Relaxed structures: In5GaTe4Se2

Biaxial strain was applied to a sheet of In5GaTe4Se2 in its plane. Positive strain is tensile. Only the atoms relaxed in the strained cells.

A sheet of In5GaTe4Se2, +1% biaxial strain in its plane, relaxed in PBEsol (GPAW):
12
Lattice="11.0165 -0.0154 0 -0.7895 4.1108 0 0 0 18.6687" pbc="T T F"
Te 2.421 0.465 6.539
Te 9.347 1.795 6.526
Se 5.529 3.193 6.901
In 10.216 4.093 7.9
In 3.18 2.742 8.013
In 7.042 1.353 8.108
Ga 7.157 1.375 10.717
In 10.136 4.078 10.662
In 3.14 2.734 10.768
Se 9.34 1.794 11.82
Te 5.669 3.22 11.997
Te 2.276 0.437 12.173

A sheet of In5GaTe4Se2, +2% biaxial strain in its plane, relaxed in PBEsol (GPAW):
12
Lattice="11.1256 -0.0155 0 -0.7973 4.1515 0 0 0 18.6687" pbc="T T F"
Te 9.443 1.814 6.547
Te 2.443 0.469 6.567
Se 5.583 3.225 6.916
In 10.315 4.133 7.901
In 3.219 2.771 8.013
In 7.108 1.365 8.102
Ga 7.228 1.388 10.713
In 10.229 4.117 10.666
In 3.177 2.762 10.771
Se 9.427 1.811 11.802
Te 5.729 3.253 11.978
Te 2.299 0.442 12.148

A sheet of In5GaTe4Se2, +3% biaxial strain in its plane, relaxed in PBEsol (GPAW):
12
Lattice="11.2347 -0.0157 0 -0.8052 4.1922 0 0 0 18.6687" pbc="T T F"
Te 2.466 0.474 6.595
Te 9.538 1.832 6.569
Se 5.638 3.256 6.931
In 10.413 4.173 7.903
In 3.258 2.799 8.013
In 7.175 1.378 8.096
Ga 7.3 1.402 10.71
In 10.323 4.156 10.67
In 3.213 2.79 10.773
Se 9.514 1.827 11.782
Te 5.789 3.285 11.958
Te 2.323 0.446 12.124
